Crystal record: EuHgO2 (P6322)

The starting structure is that of BaHgO2 (P6322), with Ba replaced by Eu.

Method
VASP relaxed the atoms and the lattice in PBE+U, with PBE PAW potentials (O, Eu, Hg), a 520 eV cutoff, Gaussian smearing of 0.05 eV, U = 6 eV on Eu f and 4×4×2 k-points along the computed cell's own vectors. The spins are collinear and spin–orbit coupling is left out, so no moment has an orbital part. An atom's moment is the part within a sphere round it, so the atoms' moments needn't add up to the cell's. In a test, a search of spin orders like the one below ended with antiparallel spins for three in four known antiferromagnets, and with parallel ones for seven in eight ferromagnets.

Computing times, on virtual CPUs of a shared server
Method | k-points | Work | Runs | Total CPU time
PBE+U (VASP) | 4×4×2 | 1 cell of 24 atoms, relaxed | 6 | 27 h
A total includes any relaxation, mostly from another method's geometry, and further runs for band edges, spin states, other properties or references, whose cells and meshes can differ.

A machine-learned potential finds that the relaxed structure, once disturbed, distorts and gains about 42 meV per atom or more. The PBE+U formation energy is against the pure elements, each relaxed by the same method. It includes the fitted corrections of Wang et al. (2021) that the Materials Project uses: −0.687 eV for each O. In a test on known compounds, such values lay typically 0.05 eV per atom from measured enthalpies, and over 0.18 in one case of ten. It doesn't show whether the crystal is stable against other compounds.

Structure
The crystal is hexagonal, P6322 (No. 182), with a = 6.511 Å, c = 12.507 Å. These and the sites are of the conventional cell, and the computed one has 24 atoms.

Element | Site | Position | Spin moment in PBE+U (μB)
O | 12i | 0.0305, 0.3446, 0.1050 | −0.03
Eu | 4f | 2/3, 1/3, 0.0263 | 6.71
Eu | 2a | 0, 0, 0 | 6.68
Hg | 6h | 0.1701, 0.3402, 1/4 | 0.01

Results
Property | Method and value
Net spin moment of the 24-atom cell | PBE+U gives 41.94 μB
Formation energy | PBE+U gives −1.918 eV/atom
Volume | PBE+U gives 19.13 Å³ per atom

In PBE+U the state given has parallel spins, and no gap or one of under 0.1 eV. Its spins started with sizes of 7 μB on Eu. The crystal was first relaxed from a start with parallel spins, and two other patterns of signs were then tried at that geometry. The first state is the one given. The nearest other had antiparallel spins that cancel, and lay within 1 meV per atom of Eu of it, above or below. So small a difference leaves the true order open. The relaxation kept the symmetry of the atoms and their starting spins. Any distortions of under 0.02 Å were then averaged out.